Relaxed structures: InGaB2P4

In InGaB2P4, one In atom in 4 was replaced by Hf or Pb. All runs used one cell of 32 atoms, in which the atoms and the lattice relaxed.

Hf substituting for In in InGaB2P4 (Amm2), 1 in 4, relaxed in r2SCAN:
{"group": "Imm2", "cell": {"a": 7.029, "b": 13.927, "c": 10.901}, "sites": [["B", "8e", 0.2444, 0.3725, 0.7548], ["B", "8e", 0.2487, 0.3749, 0.2446], ["Ga", "2a", 0, 0, 0.5006], ["Ga", "2b", 0, 0.5, 0.4992], ["Ga", "4d", 0, 0.2516, 0.502], ["Hf", "2a", 0, 0, 0.0014], ["In", "2b", 0, 0.5, 0.9959], ["In", "4d", 0, 0.2356, 0.0006], ["P", "4c", 0.2445, 0.5, 0.6561], ["P", "4c", 0.2451, 0, 0.6461], ["P", "4d", 0, 0.1148, 0.8352], ["P", "4d", 0, 0.1263, 0.3588], ["P", "4d", 0, 0.3676, 0.8501], ["P", "4d", 0, 0.375, 0.354], ["P", "8e", 0.2429, 0.251, 0.6498]]}

Hf substituting for In in InGaB2P4 (Amm2), 1 in 4, relaxed in PBEsol:
{"group": "Imm2", "cell": {"a": 6.962, "b": 13.8, "c": 10.894}, "sites": [["B", "8e", 0.2451, 0.3723, 0.7557], ["B", "8e", 0.2468, 0.3749, 0.2441], ["Ga", "2a", 0, 0, 0.5003], ["Ga", "2b", 0, 0.5, 0.4995], ["Ga", "4d", 0, 0.2518, 0.502], ["Hf", "2a", 0, 0, 0.001], ["In", "2b", 0, 0.5, 0.9949], ["In", "4d", 0, 0.2321, 0.0009], ["P", "4c", 0.2456, 0, 0.6467], ["P", "4c", 0.2462, 0.5, 0.6585], ["P", "4d", 0, 0.1128, 0.8321], ["P", "4d", 0, 0.1264, 0.3577], ["P", "4d", 0, 0.3658, 0.8506], ["P", "4d", 0, 0.375, 0.3526], ["P", "8e", 0.2431, 0.2512, 0.6508]]}

Pb substituting for In in InGaB2P4 (Amm2), 1 in 4, relaxed in r2SCAN:
{"group": "Imm2", "cell": {"a": 7.109, "b": 14.153, "c": 10.77}, "sites": [["B", "8e", 0.2468, 0.3739, 0.7518], ["B", "8e", 0.2483, 0.1249, 0.7476], ["Ga", "2a", 0, 0, 0.5008], ["Ga", "2b", 0, 0.5, 0.4977], ["Ga", "4d", 0, 0.2506, 0.501], ["In", "2b", 0, 0.5, 0.9998], ["In", "4d", 0, 0.2497, 0.0009], ["P", "4c", 0.229, 0.5, 0.6556], ["P", "4c", 0.2422, 0, 0.6491], ["P", "4d", 0, 0.1253, 0.3569], ["P", "4d", 0, 0.1289, 0.8379], ["P", "4d", 0, 0.3745, 0.8451], ["P", "4d", 0, 0.3748, 0.3545], ["P", "8e", 0.2418, 0.2505, 0.6501], ["Pb", "2a", 0, 0, 0.0016]]}

Pb substituting for In in InGaB2P4 (Amm2), 1 in 4, relaxed in PBEsol:
{"group": "Imm2", "cell": {"a": 7.055, "b": 14.062, "c": 10.732}, "sites": [["B", "8e", 0.2485, 0.3739, 0.7517], ["B", "8e", 0.2499, 0.1248, 0.7479], ["Ga", "2a", 0, 0, 0.5009], ["Ga", "2b", 0, 0.5, 0.4974], ["Ga", "4d", 0, 0.2505, 0.501], ["In", "2b", 0, 0.5, 0.9998], ["In", "4d", 0, 0.2502, 0.0009], ["P", "4c", 0.2293, 0.5, 0.6565], ["P", "4c", 0.2425, 0, 0.6504], ["P", "4d", 0, 0.1253, 0.3558], ["P", "4d", 0, 0.1294, 0.8372], ["P", "4d", 0, 0.3746, 0.3534], ["P", "4d", 0, 0.3747, 0.8437], ["P", "8e", 0.2419, 0.2504, 0.6513], ["Pb", "2a", 0, 0, 0.0011]]}
